Relaxed structures: PtPd2Au

Films of PtPd2Au were cut with (10-10) or (11-20) faces. Each has the bulk's composition, and bare surfaces. The in-plane lattice was held at the bulk's, and all atoms relaxed.

PtPd2Au (R-3m), relaxed in r2SCAN:
{"group": "R-3m", "cell": {"a": 2.796, "c": 27.659}, "sites": [["Au", "3b", 0, 0, 0.5], ["Pd", "6c", 0, 0, 0.2514], ["Pt", "3a", 0, 0, 0]]}

PtPd2Au (R-3m), relaxed in PBEsol:
{"group": "R-3m", "cell": {"a": 2.776, "c": 27.385}, "sites": [["Au", "3b", 0, 0, 0.5], ["Pd", "6c", 0, 0, 0.2513], ["Pt", "3a", 0, 0, 0]]}

The (10-10) surface of PtPd2Au (R-3m), 8.0 Å film, relaxed in r2SCAN:
40
Lattice="27.6585 0 0 0 2.7962 0 0 0 20.2152" pbc="T T F"
Au 4.339 1.398 6.434
Pd 11.233 1.398 6.535
Pt 18.384 1.398 6.74
Pd 25.403 1.398 6.695
Pd 16.132 0 7.192
Au 23.038 0 7.204
Pd 2.102 0 7.375
Pt 9.091 0 7.367
Au 13.794 1.398 7.736
Pd 6.856 1.398 7.87
Pd 20.745 1.398 8.045
Pt 27.598 1.398 8.217
Au 4.58 0 8.867
Pd 11.551 0 8.852
Pt 18.458 0 8.997
Pd 25.326 0 9.021
Pd 16.121 1.398 9.624
Pt 9.199 1.398 9.657
Pd 2.274 1.398 9.83
Au 23.002 1.398 9.796
Pd 6.946 0 10.385
Au 13.876 0 10.419
Pt 0.02 0 10.558
Pd 20.757 0 10.592
Pd 11.552 1.398 11.194
Pt 18.42 1.398 11.219
Au 4.639 1.398 11.348
Pd 25.327 1.398 11.363
Pt 9.28 0 11.998
Pd 16.133 0 12.17
Pd 2.364 0 12.345
Au 23.084 0 12.479
Pt 0.129 1.398 12.848
Pd 7.117 1.398 12.84
Au 13.84 1.398 13.011
Pd 20.746 1.398 13.023
Pd 11.475 0 13.52
Pt 18.494 0 13.475
Pd 25.645 0 13.68
Au 4.88 0 13.781

The (10-10) surface of PtPd2Au (R-3m), 8.0 Å film, relaxed in PBEsol:
40
Lattice="27.3847 0 0 0 2.7765 0 0 0 20.2152" pbc="T T F"
Au 4.326 1.388 6.466
Pd 11.148 1.388 6.556
Pt 18.204 1.388 6.741
Pd 25.142 1.388 6.729
Pd 15.978 0 7.239
Au 22.81 0 7.256
Pd 2.107 0 7.398
Pt 9.011 0 7.356
Au 13.66 1.388 7.786
Pd 6.796 1.388 7.902
Pd 20.537 1.388 8.072
Pt 27.34 1.388 8.214
Au 4.54 0 8.878
Pd 11.42 0 8.856
Pt 18.276 0 8.993
Pd 25.098 0 9.033
Pd 15.963 1.388 9.641
Pt 9.1 1.388 9.651
Pd 2.254 1.388 9.826
Au 22.79 1.388 9.804
Pd 6.874 0 10.39
Au 13.723 0 10.411
Pt 0.028 0 10.564
Pd 20.55 0 10.574
Pd 11.415 1.388 11.182
Pt 18.237 1.388 11.222
Au 4.588 1.388 11.337
Pd 25.093 1.388 11.359
Pt 9.173 0 12.001
Pd 15.976 0 12.143
Pd 2.333 0 12.314
Au 22.853 0 12.429
Pd 7.021 1.388 12.817
Pt 0.118 1.388 12.859
Au 13.703 1.388 12.96
Pd 20.535 1.388 12.976
Pd 11.371 0 13.487
Pt 18.309 0 13.474
Au 4.802 0 13.75
Pd 25.365 0 13.659

The (11-20) surface of PtPd2Au (R-3m), 11.1 Å film, relaxed in r2SCAN:
32
Lattice="9.3598 0.0059 0 -0.8384 4.7701 0 0 0 22.7199" pbc="T T F"
Au 4.68 0.003 6.358
Pd 2.039 1.171 6.537
Pd 6.483 3.605 6.537
Pt -0.419 2.385 6.786
Au 4.261 2.388 7.654
Pd 6.802 1.166 7.804
Pd 1.72 3.61 7.804
Pt 0 0 7.895
Au 4.68 0.003 9.211
Pd 2.101 1.229 9.257
Pd 6.421 3.547 9.257
Pt -0.419 2.385 9.369
Au 4.261 2.388 10.621
Pt 0 0 10.707
Pd 6.822 1.152 10.669
Pd 1.7 3.624 10.669
Pt -0.419 2.385 12.013
Au 4.68 0.003 12.099
Pd 2.119 1.239 12.051
Pd 6.403 3.537 12.051
Pt 0 0 13.351
Pd 6.84 1.162 13.463
Au 4.261 2.388 13.509
Pd 1.681 3.614 13.463
Pt -0.419 2.385 14.825
Pd 2.139 1.225 14.916
Pd 6.382 3.551 14.916
Au 4.68 0.003 15.066
Pt 0 0 15.934
Pd 6.902 1.22 16.183
Pd 1.619 3.556 16.183
Au 4.261 2.388 16.362

The (11-20) surface of PtPd2Au (R-3m), 11.1 Å film, relaxed in PBEsol:
32
Lattice="9.2679 0.0013 0 -0.8325 4.7365 0 0 0 22.7199" pbc="T T F"
Au 4.634 0.001 6.411
Pd 2.022 1.167 6.579
Pd 6.414 3.57 6.579
Pt -0.416 2.368 6.781
Au 4.218 2.369 7.705
Pd 6.741 1.157 7.839
Pd 1.695 3.58 7.839
Pt 0 0 7.915
Au 4.634 0.001 9.233
Pd 2.082 1.212 9.277
Pd 6.354 3.526 9.277
Pt -0.416 2.368 9.369
Au 4.218 2.369 10.632
Pt 0 0 10.701
Pd 6.757 1.151 10.671
Pd 1.679 3.587 10.671
Pd 2.095 1.219 12.048
Pt -0.416 2.368 12.019
Pd 6.34 3.519 12.048
Au 4.634 0.001 12.088
Pt 0 0 13.351
Pd 6.77 1.158 13.443
Pd 1.665 3.58 13.443
Au 4.218 2.369 13.486
Pt -0.416 2.368 14.804
Pd 2.111 1.212 14.88
Pd 6.324 3.526 14.88
Au 4.634 0.001 15.014
Pt 0 0 15.939
Pd 6.83 1.202 16.141
Pd 1.606 3.536 16.141
Au 4.218 2.369 16.309
